Tetragonal YNbO4 from first principles

This crystal was modelled from TiNbO4 (I-4m2; itself made from TiO2 by substitution) by replacing Ti by Y.

How was it computed?
Structure relaxed by PBEsol in the program VASP. Relaxed separately: the machine-learned potential MACE-MPA-0.

Computing times, on virtual CPUs of a shared server
Method | k-points | One run
PBEsol (VASP) | 9×9×9 | 2.3 min on 1 CPU
MACE-MPA-0 | n/a | under 1 s on 1 CPU
One run is the wall time to compute the 6-atom cell from scratch, at fixed geometry with those k-points, plus any analysis of its bands, orbitals and charges, which differs between methods.

A machine-learned potential finds that this structure, once disturbed, distorts and gains at least 15 meV per atom.

Where are the atoms?
The crystal is tetragonal (I-4m2). Its primitive cell in POSCAR format:
YNbO4
1.0
0 -3.9918 0
-3.9918 0 0
1.9959 -1.9959 -5.4707
O Y Nb
4 1 1
Direct
0.9288 0.5712 0.1423
0.2245 0.7755 0.551
0.5712 0.9288 0.8577
0.7755 0.2245 0.449
0 0 0
0.75 0.75 0.5

Y has 6 O at 2.14 to 2.46 Å; Nb has 6 O at 1.96 to 2.02 Å.

What is known of its stability?
At 0 K, MACE-MPA-0 finds it unstable, with imaginary vibration at the zone centre (down to 166i cm⁻¹).

What does the calculation predict?
Property | PBEsol | MACE-MPA-0
Band gap (eV) | 1.90 | n/a
Formation energy (eV/atom) | −3.183 | n/a
Volume per atom (Å³) | 14.53 | 15.35
Harmonic-mean hole mass (m_e) | 2.80 | n/a

In PBEsol the gap is indirect; the valence edge is mainly O p; the conduction edge is mainly Nb d.

What has been measured?
A sample of this composition has been made, with a cell that fits C2/c (quoted by Mindat.org (n.d.)).